Computed properties of Au2Ga2Te3Se (C2)

Au2Ga2Te3Se was derived from CuGaTe2 (I-42d) by replacing Cu by Au, then replacing 25% of the Te by Se in an ordered pattern.

Our DFT code relaxed the cell in r2SCAN, with our DFT code's soft PAW datasets, plane waves to 500 eV, Gaussian smearing of 0.02 eV. A copy was also relaxed with the hybrid HSE06 (our DFT code), PBEsol (our DFT code) and the machine-learned potential PET-OMat-S.

Computing times, on virtual CPUs of a shared AMD EPYC server
Method | k-points | One run
r2SCAN (our DFT code) | 6×6×6 | 3.5 min on 1 CPU
PBEsol (our DFT code) | 6×6×6 | 2.3 min on 1 CPU
r2SCANh (VASP) | 3×3×3 | not given
HSE06 (our DFT code) | 3×3×3 | 2.4 min on 1 CPU
PET-OMat-S | n/a | under 1 s on 1 CPU
One run is the wall time to compute the 8-atom cell from scratch, at fixed geometry with those k-points, plus any analysis of its bands, orbitals and charges, which differs between methods. Semilocal runs correct the energies, forces and stresses of HSE06 (our DFT code) for a coarse k-mesh, and a single run's time leaves them out.

Spin-orbit coupling is left out of the properties listed below, though the crystal holds Te. The HSE06 k-mesh is coarse, which can put its gap about 0.1 eV off.

The crystal is monoclinic (C2). Its primitive cell in extended XYZ format, in Å:
8
Lattice="-3.054 3.0967 5.9894 3.1112 -3.0967 6.0181 3.054 3.0967 -5.9894" pbc="T T T"
Au 0.001 3.032 3.024
Au 0.013 6.129 -0.022
Ga 3.01 0.075 3.075
Ga 0.116 0.075 5.945
Se 1.563 1.457 4.51
Te 4.557 1.529 1.5
Te 1.534 1.659 -1.494
Te -1.432 1.529 7.52

Ga has 1 Se at 2.46 and 3 Te at 2.64 to 2.66 Å.

Property | Method and value
Band gap (eV) | r2SCAN gives 0.00, HSE06 gives 0.25, PBEsol gives 0.00
Formation energy (eV/atom) | r2SCAN gives −0.287, HSE06 gives −0.338, PBEsol gives −0.199, PET-OMat-S gives −0.257
Volume per atom (Å³) | r2SCAN gives 28.66, HSE06 gives 28.63, PBEsol gives 28.12, PET-OMat-S gives 29.76
Bulk modulus (GPa) | PBEsol gives 57
Shear modulus (GPa) | PBEsol gives 20
Debye temperature from elasticity (K) | PBEsol gives 181

It has no band gap in r2SCAN.

At 0 K, r2SCAN finds a vibration that is very soft or unstable, though PBEsol finds no imaginary vibration at the zone centre.